Crystal record: CdBH5 (C2/c)

This crystal was derived from ZnBF5 (C2/c) by replacing F by H, then replacing Zn by Cd.

How was it computed?
The geometry is from HSE06 (VASP, 520 eV cutoff) under symmetry constraints. Single-point runs followed with GLLB-SC (GPAW). Values from r2SCAN (VASP) and the machine-learned potential SevenNet-l3i5 follow a separate relaxation.

Computing times, on virtual CPUs of a shared Intel Xeon server
Method | k-points | One run
HSE06 (VASP) | 4×4×3 | not given
r2SCAN (VASP) | 6×6×5 | not given
TASK (GPAW) | 6×6×5 | 2.3 min on 2 CPUs
GLLB-SC (GPAW) | 6×6×5 | 1.9 min on 2 CPUs
B3PW91 (VASP) | 4×4×3 | not given
HSE06+BSE (VASP) | 7×7×6 | not given
SevenNet-l3i5 | n/a | under 1 s on 1 CPU
One run is the wall time to compute the 14-atom cell from scratch, at fixed geometry with those k-points, plus any analysis of its bands, orbitals and charges, which differs between methods. Semilocal runs correct the energies, forces and stresses of HSE06 (VASP) for a coarse k-mesh, and a single run's time leaves them out. The time of a method with +BSE in its name includes its semilocal bands and screening, but not the run whose gap it borrows.

The HSE06 k-mesh is coarse, which can put its gap about 0.05 eV off.

Where are the atoms?
{"space_group": "C2/c (No. 15)", "abc_angstrom": [6.759, 7.384, 6.664], "angles": [90, 118.08, 90], "sites": [["B", "4e", 0, 0.3615, 0.25], ["H", "4e", 0, 0.1045, 0.75], ["H", "8f", 0.0751, 0.2698, 0.1476], ["H", "8f", 0.1467, 0.4605, 0.3882], ["Cd", "4a", 0, 0, 0]]}

Cd has 6 H at 1.84 to 2.17 Å; B has 4 H at 1.23 Å.

What is known of its stability?
At 0 K, SevenNet-l3i5 finds almost no stiffness against one strain. In HSE06 it is unstable against its elements.

What does the calculation predict?
Property | HSE06 | r2SCAN | SevenNet-l3i5 | GLLB-SC
Band gap (eV) | 3.57 | 2.76 | n/a | 3.96
Formation energy (eV/atom) | 0.054 | 0.036 | 0.079 | n/a
Volume per atom (Å³) | 10.48 | 10.06 | 10.81 | n/a
Harmonic-mean electron mass (m_e) | 0.600 | 0.596 | n/a | 0.649
Harmonic-mean hole mass (m_e) | 1.04 | 0.95 | n/a | n/a

In HSE06 the gap is indirect. Excitons were added by the Bethe-Salpeter equation (HSE06+BSE, in VASP), on r2SCAN bands moved rigidly to the gap of HSE06. In tests, such excitons' binding energies lay 10 to 90% above those of published calculations. The ions are held still. In a polar crystal their screening weakens the real binding, at times severalfold if it is well under 1 eV. The equation's k-mesh and limited bands can put its refractive index 5% off, or 10% near the absorption edge. HSE06's gap is often 1 to 3 eV too narrow in a wide-gap crystal, and about 1 eV in a thin film, which puts the excitons too low by as much, and an index up to 15% too high. In HSE06+BSE, the lowest direct exciton's binding energy is 0.64 eV and the mean refractive index at 589 nm is 2.06. The binding energy counts from the smallest direct gap, and that exciton is dark or weak.